Relaxed structures: FeCo2Ga

In FeCo2Ga, one Fe atom in 8 was replaced by Na or Nb. All runs used one cell of 32 atoms, in which the atoms and the lattice relaxed.

Na substituting for Fe in FeCo2Ga (Fm-3m), 1 in 8, spin-polarized, relaxed in PBEsol:
{"group": "Fm-3m", "cell": {"a": 11.306}, "sites": [["Co", "32f", 0.1246, 0.1246, 0.3754], ["Co", "32f", 0.13, 0.13, 0.13], ["Fe", "4b", 0, 0, 0.5], ["Fe", "24d", 0, 0.25, 0.25], ["Ga", "8c", 0.25, 0.25, 0.25], ["Ga", "24e", 0, 0, 0.2488], ["Na", "4a", 0, 0, 0]]}

Na substituting for Fe in FeCo2Ga (Fm-3m), 1 in 8, spin-polarized, relaxed in r2SCAN:
{"group": "Fm-3m", "cell": {"a": 11.398}, "sites": [["Co", "32f", 0.1246, 0.1246, 0.3754], ["Co", "32f", 0.1298, 0.1298, 0.1298], ["Fe", "4b", 0, 0, 0.5], ["Fe", "24d", 0, 0.25, 0.25], ["Ga", "8c", 0.25, 0.25, 0.25], ["Ga", "24e", 0, 0, 0.2486], ["Na", "4a", 0, 0, 0]]}

Nb substituting for Fe in FeCo2Ga (Fm-3m), 1 in 8, spin-polarized, relaxed in PBEsol:
{"group": "Fm-3m", "cell": {"a": 11.344}, "sites": [["Co", "32f", 0.1252, 0.1252, 0.3748], ["Co", "32f", 0.1269, 0.1269, 0.1269], ["Fe", "4b", 0, 0, 0.5], ["Fe", "24d", 0, 0.25, 0.25], ["Ga", "8c", 0.25, 0.25, 0.25], ["Ga", "24e", 0, 0, 0.2521], ["Nb", "4a", 0, 0, 0]]}

Nb substituting for Fe in FeCo2Ga (Fm-3m), 1 in 8, spin-polarized, relaxed in r2SCAN:
{"group": "Fm-3m", "cell": {"a": 11.41}, "sites": [["Co", "32f", 0.1253, 0.1253, 0.3747], ["Co", "32f", 0.1268, 0.1268, 0.1268], ["Fe", "4b", 0, 0, 0.5], ["Fe", "24d", 0, 0.25, 0.25], ["Ga", "8c", 0.25, 0.25, 0.25], ["Ga", "24e", 0, 0, 0.2522], ["Nb", "4a", 0, 0, 0]]}
